Relaxed structures: Hf3Zr2Se10

One point defect at a time was put into a sheet of Hf3Zr2Se10: Se vacancy (site 3 of 5); Hf-on-Zr antisite. The perfect cell has 30 atoms. Its lattice was held, and the atoms relaxed.

A sheet of Hf3Zr2Se10, relaxed in PBEsol:
30
Lattice="1.8656 16.0988 0 -7.4626 0 0 0 0 16.2033" pbc="T T F"
Se -3.732 1.047 6.522
Se -0.001 1.047 6.522
Se -5.599 4.297 6.52
Se -1.868 4.297 6.52
Se -3.731 7.537 6.533
Se 0 7.537 6.533
Se -5.597 10.733 6.54
Se -1.866 10.733 6.54
Se -3.733 13.94 6.531
Se -0.001 13.94 6.531
Zr -3.731 3.214 8.095
Zr 0.001 3.214 8.095
Zr -5.597 6.448 8.108
Zr -1.866 6.448 8.108
Hf -3.732 9.67 8.111
Hf 0 9.67 8.111
Hf -5.597 12.88 8.102
Hf -1.866 12.88 8.102
Hf -3.731 16.091 8.092
Hf 0 16.091 8.092
Se -5.597 2.125 9.67
Se -1.866 2.125 9.67
Se -3.729 5.365 9.684
Se 0.002 5.365 9.684
Se -5.596 8.615 9.681
Se -1.865 8.615 9.681
Se -3.73 11.821 9.672
Se 0.001 11.821 9.672
Se -5.596 15.028 9.663
Se -1.865 15.028 9.663

A neutral Se vacancy (site 3 of 5) in a sheet of Hf3Zr2Se10, 30-atom cell, spin-polarized, relaxed in PBEsol:
29
Lattice="1.8656 16.0988 0 -7.4626 0 0 0 0 16.2033" pbc="T T F"
Se -3.718 7.552 6.352
Se 0 7.555 6.4
Se -5.598 10.776 6.435
Se -1.867 10.757 6.381
Se -5.63 4.24 6.54
Se -1.814 4.234 6.542
Se 0.017 14.048 6.579
Se -3.751 14.059 6.586
Se -3.735 0.951 6.711
Zr -5.543 6.516 7.999
Zr -1.912 6.531 8.002
Hf 0.009 9.622 7.985
Hf -3.752 9.652 7.988
Hf -1.867 12.722 8.007
Zr -3.718 3.267 8.139
Hf -5.604 12.836 8.069
Zr 0.009 3.558 8.307
Hf -3.554 15.923 8.386
Hf -0.182 15.924 8.38
Se -5.677 2.101 9.638
Se -1.776 2.099 9.633
Se -1.872 8.635 9.584
Se -5.603 8.653 9.597
Se -3.72 11.76 9.62
Se -0.023 11.779 9.622
Se -3.74 5.423 9.662
Se -5.602 14.992 9.717
Se 0.004 5.576 9.757
Se -1.866 14.83 9.923

A neutral Hf-on-Zr antisite in a sheet of Hf3Zr2Se10, 30-atom cell, relaxed in PBEsol:
30
Lattice="1.8656 16.0988 0 -7.4626 0 0 0 0 16.2033" pbc="T T F"
Se -3.732 1.047 6.524
Se -0.001 1.064 6.529
Se -5.612 4.286 6.524
Se -1.854 4.286 6.524
Se -3.732 7.533 6.532
Se 0 7.536 6.532
Se -5.597 10.733 6.54
Se -1.866 10.734 6.541
Se -3.733 13.945 6.533
Se -0.001 13.944 6.533
Zr -3.731 3.214 8.095
Hf 0 3.214 8.096
Zr -5.598 6.444 8.106
Zr -1.865 6.444 8.105
Hf -3.731 9.67 8.109
Hf 0 9.668 8.11
Hf -5.598 12.882 8.102
Hf -1.866 12.882 8.103
Hf -3.732 16.094 8.095
Hf 0.002 16.094 8.094
Se -5.61 2.136 9.666
Se -1.853 2.135 9.666
Se 0.001 5.348 9.677
Se -3.729 5.365 9.682
Se -5.596 8.611 9.679
Se -1.864 8.611 9.679
Se -3.731 11.819 9.671
Se 0.001 11.82 9.672
Se -5.596 15.029 9.664
Se -1.864 15.032 9.664
